Relaxed structures: Sc2RuNi

Films of Sc2RuNi with (110) faces were cut to different thicknesses. Each has the bulk's composition, and bare surfaces. The in-plane lattice was held at the bulk's, and all atoms relaxed.

The (110) surface of Sc2RuNi (P4/mmm), 6.7 Å film, relaxed in r2SCAN:
12
Lattice="6.2322 0 0 0 4.5255 0 0 0 17.4862" pbc="T T F"
Sc 1.588 2.263 6.476
Sc 4.644 2.263 6.476
Ru 3.116 0 6.593
Ni 0 0 6.682
Sc 1.572 0 8.743
Sc 4.66 0 8.743
Ni 0 2.263 8.743
Ru 3.116 2.263 8.743
Ni 0 0 10.804
Ru 3.116 0 10.893
Sc 1.588 2.263 11.01
Sc 4.644 2.263 11.01

The (110) surface of Sc2RuNi (P4/mmm), 6.7 Å film, relaxed in PBEsol:
12
Lattice="6.18 0 0 0 4.4883 0 0 0 17.4862" pbc="T T F"
Sc 1.578 2.244 6.486
Sc 4.602 2.244 6.486
Ru 3.09 0 6.62
Ni 0 0 6.688
Sc 1.554 0 8.743
Sc 4.626 0 8.743
Ni 0 2.244 8.743
Ru 3.09 2.244 8.743
Ni 0 0 10.798
Ru 3.09 0 10.866
Sc 1.578 2.244 11
Sc 4.602 2.244 11

The (110) surface of Sc2RuNi (P4/mmm), 9.0 Å film, relaxed in r2SCAN:
16
Lattice="6.2322 0 0 0 4.5255 0 0 0 19.7292" pbc="T T F"
Sc 1.587 2.263 6.464
Sc 4.645 2.263 6.464
Ru 3.116 0 6.601
Ni 0 0 6.706
Ni 0 2.263 8.634
Sc 1.567 0 8.744
Sc 4.666 0 8.744
Ru 3.116 2.263 8.711
Ru 3.116 0 11.018
Sc 1.567 2.263 10.985
Sc 4.666 2.263 10.985
Ni 0 0 11.095
Ni 0 2.263 13.023
Ru 3.116 2.263 13.128
Sc 1.587 0 13.265
Sc 4.645 0 13.265

The (110) surface of Sc2RuNi (P4/mmm), 9.0 Å film, relaxed in PBEsol:
16
Lattice="6.18 0 0 0 4.4883 0 0 0 19.7292" pbc="T T F"
Sc 1.577 2.244 6.48
Sc 4.603 2.244 6.48
Ru 3.09 0 6.641
Ni 0 0 6.726
Ni 0 2.244 8.629
Ru 3.09 2.244 8.714
Sc 1.55 0 8.756
Sc 4.63 0 8.756
Ru 3.09 0 11.015
Sc 1.55 2.244 10.973
Sc 4.63 2.244 10.973
Ni 0 0 11.1
Ni 0 2.244 13.003
Ru 3.09 2.244 13.088
Sc 1.577 0 13.25
Sc 4.603 0 13.25

The (110) surface of Sc2RuNi (P4/mmm), 11.2 Å film, relaxed in r2SCAN:
20
Lattice="6.2322 0 0 0 4.5255 0 0 0 21.9723" pbc="T T F"
Sc 1.579 2.263 6.464
Sc 4.653 2.263 6.464
Ru 3.116 0 6.584
Ni 0 0 6.687
Sc 1.567 0 8.731
Sc 4.665 0 8.731
Ni 0 2.263 8.669
Ru 3.116 2.263 8.719
Ni 0 0 10.986
Ru 3.116 0 10.986
Sc 1.561 2.263 10.986
Sc 4.671 2.263 10.986
Sc 1.567 0 13.242
Sc 4.665 0 13.242
Ni 0 2.263 13.304
Ru 3.116 2.263 13.254
Ni 0 0 15.285
Ru 3.116 0 15.388
Sc 1.579 2.263 15.508
Sc 4.653 2.263 15.508

The (110) surface of Sc2RuNi (P4/mmm), 11.2 Å film, relaxed in PBEsol:
20
Lattice="6.18 0 0 0 4.4883 0 0 0 21.9723" pbc="T T F"
Sc 1.569 2.244 6.491
Sc 4.611 2.244 6.491
Ru 3.09 0 6.635
Ni 0 0 6.715
Sc 1.551 0 8.75
Sc 4.629 0 8.75
Ni 0 2.244 8.679
Ru 3.09 2.244 8.734
Ni 0 0 10.986
Ru 3.09 0 10.986
Sc 1.546 2.244 10.986
Sc 4.634 2.244 10.986
Sc 1.551 0 13.223
Sc 4.629 0 13.223
Ru 3.09 2.244 13.238
Ni 0 2.244 13.294
Ni 0 0 15.257
Ru 3.09 0 15.338
Sc 1.569 2.244 15.481
Sc 4.611 2.244 15.481

The (110) surface of Sc2RuNi (P4/mmm), 13.5 Å film, relaxed in r2SCAN:
24
Lattice="6.2322 0 0 0 4.5255 0 0 0 24.2154" pbc="T T F"
Sc 1.576 2.263 6.458
Sc 4.656 2.263 6.458
Ru 3.116 0 6.577
Ni 0 0 6.68
Ni 0 2.263 8.644
Sc 1.564 0 8.725
Sc 4.668 0 8.725
Ru 3.116 2.263 8.705
Ni 0 0 11.019
Ru 3.116 0 10.989
Sc 1.562 2.263 10.972
Sc 4.67 2.263 10.972
Sc 1.562 0 13.244
Sc 4.67 0 13.244
Ni 0 2.263 13.196
Ru 3.116 2.263 13.226
Ru 3.116 0 15.51
Sc 1.564 2.263 15.491
Sc 4.668 2.263 15.491
Ni 0 0 15.571
Ni 0 2.263 17.535
Ru 3.116 2.263 17.638
Sc 1.576 0 17.757
Sc 4.656 0 17.757

The (110) surface of Sc2RuNi (P4/mmm), 13.5 Å film, relaxed in PBEsol:
24
Lattice="6.18 0 0 0 4.4883 0 0 0 24.2154" pbc="T T F"
Sc 1.568 2.244 6.494
Sc 4.612 2.244 6.494
Ru 3.09 0 6.638
Ni 0 0 6.719
Ni 0 2.244 8.662
Ru 3.09 2.244 8.729
Sc 1.548 0 8.754
Sc 4.632 0 8.754
Ni 0 0 11.031
Ru 3.09 0 11
Sc 1.547 2.244 10.979
Sc 4.633 2.244 10.979
Sc 1.547 0 13.237
Sc 4.633 0 13.237
Ni 0 2.244 13.185
Ru 3.09 2.244 13.215
Ru 3.09 0 15.486
Sc 1.548 2.244 15.461
Sc 4.632 2.244 15.461
Ni 0 0 15.553
Ni 0 2.244 17.496
Ru 3.09 2.244 17.577
Sc 1.568 0 17.722
Sc 4.612 0 17.722
